Relaxed structures: In4Se3S

Biaxial strain was applied to In4Se3S in the (0001) plane. Positive strain is tensile. The atoms and the rest of the lattice relaxed, so that the only stress is the imposed one.

In4Se3S (P3m1), -2% biaxial strain in the (0001) plane, relaxed in PBE+D3(BJ) (GPAW):
{"group": "P3m1", "cell": {"a": 3.907, "c": 16.665}, "sites": [["In", "1b", "1/3", "2/3", 0.4145], ["In", "1b", "1/3", "2/3", 0.581], ["In", "1c", "2/3", "1/3", 0.0883], ["In", "1c", "2/3", "1/3", 0.9214], ["S", "1a", 0, 0, 0.1583], ["Se", "1a", 0, 0, 0.8404], ["Se", "1c", "2/3", "1/3", 0.3338], ["Se", "1c", "2/3", "1/3", 0.6622]]}

In4Se3S (P3m1), -1% biaxial strain in the (0001) plane, relaxed in PBE+D3(BJ) (GPAW):
{"group": "P3m1", "cell": {"a": 3.947, "c": 16.544}, "sites": [["In", "1b", "1/3", "2/3", 0.4138], ["In", "1b", "1/3", "2/3", 0.5816], ["In", "1c", "2/3", "1/3", 0.0892], ["In", "1c", "2/3", "1/3", 0.9209], ["S", "1a", 0, 0, 0.1582], ["Se", "1a", 0, 0, 0.8406], ["Se", "1c", "2/3", "1/3", 0.3338], ["Se", "1c", "2/3", "1/3", 0.662]]}

In4Se3S (P3m1), +1% biaxial strain in the (0001) plane, relaxed in PBE+D3(BJ) (GPAW):
{"group": "P3m1", "cell": {"a": 4.026, "c": 16.285}, "sites": [["In", "1b", "1/3", "2/3", 0.412], ["In", "1b", "1/3", "2/3", 0.5828], ["In", "1c", "2/3", "1/3", 0.0911], ["In", "1c", "2/3", "1/3", 0.9198], ["S", "1a", 0, 0, 0.1581], ["Se", "1a", 0, 0, 0.841], ["Se", "1c", "2/3", "1/3", 0.3335], ["Se", "1c", "2/3", "1/3", 0.6617]]}

In4Se3S (P3m1), +2% biaxial strain in the (0001) plane, relaxed in PBE+D3(BJ) (GPAW):
{"group": "P3m1", "cell": {"a": 4.066, "c": 16.14}, "sites": [["In", "1b", "1/3", "2/3", 0.411], ["In", "1b", "1/3", "2/3", 0.5836], ["In", "1c", "2/3", "1/3", 0.0921], ["In", "1c", "2/3", "1/3", 0.9192], ["S", "1a", 0, 0, 0.158], ["Se", "1a", 0, 0, 0.8411], ["Se", "1c", "2/3", "1/3", 0.3333], ["Se", "1c", "2/3", "1/3", 0.6617]]}

In4Se3S (P3m1), +2% biaxial strain in the (0001) plane, other dimensions held, relaxed in PBE+D3(BJ) (GPAW):
{"group": "P3m1", "cell": {"a": 4.066, "c": 16.42}, "sites": [["In", "1b", "1/3", "2/3", 0.4124], ["In", "1b", "1/3", "2/3", 0.5825], ["In", "1c", "2/3", "1/3", 0.0907], ["In", "1c", "2/3", "1/3", 0.9202], ["S", "1a", 0, 0, 0.156], ["Se", "1a", 0, 0, 0.843], ["Se", "1c", "2/3", "1/3", 0.3355], ["Se", "1c", "2/3", "1/3", 0.6597]]}
